Computed properties of Sc2ZrNiCu2Ga3 (Cm)

Sc2ZrNiCu2Ga3 was derived from Sc2ZrNiCu2Al3 (Amm2) by replacing Al by Ga, then rearranging the Sc and Zr atoms into a pattern of space group Cm.

Structure relaxed by r2SCAN in our DFT code. Also run on that structure: the hybrid HSE06 (our DFT code). Relaxed separately: PBEsol (our DFT code) and the machine-learned potential SevenNet-0.

Computing times, on virtual CPUs of a shared AMD EPYC server
Method | k-points | One run
r2SCAN (our DFT code) | 5×5×5 | 4.4 min on 2 CPUs
r2SCAN (VASP) | 5×5×5 | not given
PBEsol (our DFT code) | 5×5×5 | 3.8 min on 1 CPU
r2SCAN (our DFT code, second run) | 5×5×5 | 2.2 min on 2 CPUs
HSE06 (our DFT code) | 5×5×5 | 3.5 min on 12 CPUs
HISS (our DFT code) | 5×5×5 | 3.9 min on 12 CPUs
SevenNet-0 | n/a | under 1 s on 1 CPU
One run is the wall time to compute the 18-atom cell from scratch, at fixed geometry with those k-points, plus any analysis of its bands, orbitals and charges, which differs between methods.

The properties listed below are for a state with no moment on Ni. HSE06 tends to make a metal's bands too wide and its moments too large, so a GGA is often nearer to measurement. The density of states is a broadened average over interpolated bands, and can be 20% or more from the value at the Fermi level itself.

Property | Method and value
Formation energy (eV/atom) | r2SCAN gives −0.584, PBEsol gives −0.580, SevenNet-0 gives −0.565
Volume per atom (Å³) | r2SCAN gives 15.89, PBEsol gives 15.56, SevenNet-0 gives 16.28
Bulk modulus (GPa) | SevenNet-0 gives 105
Density of states within 0.4 eV of E_F (states/eV per atom) | r2SCAN gives 0.46, HSE06 gives 0.35, PBEsol gives 0.52

It has no band gap in r2SCAN. It has none in HSE06 or HISS either.

At 0 K, SevenNet-0 finds no imaginary vibration in a supercell of 72 atoms.

Monoclinic, Cm (No. 8), with a = 13.761 Å, b = 6.967 Å, c = 6.873 Å, β = 119.8°
Ga 4b (0.0002, 0.248, 0.053), 4b (0.1288, 0.248, 0.796), 4b (0.3713, 0.249, 0.538)
Sc 2a (0.6994, 0, 0.196), 2a (0.2007, 0, 0.195), 2a (0.3008, 0, 0.797), 2a (0.9999, 0, 0.396)
Zr 2a (0.7979, 0, 0.794), 2a (0.5001, 0, 0.393)
Ni 2a (0.9988, 0, 0.797), 2a (0.5010, 0, 0.794)
Cu 4b (0.1670, 0.250, 0.462), 4b (0.3334, 0.253, 0.130)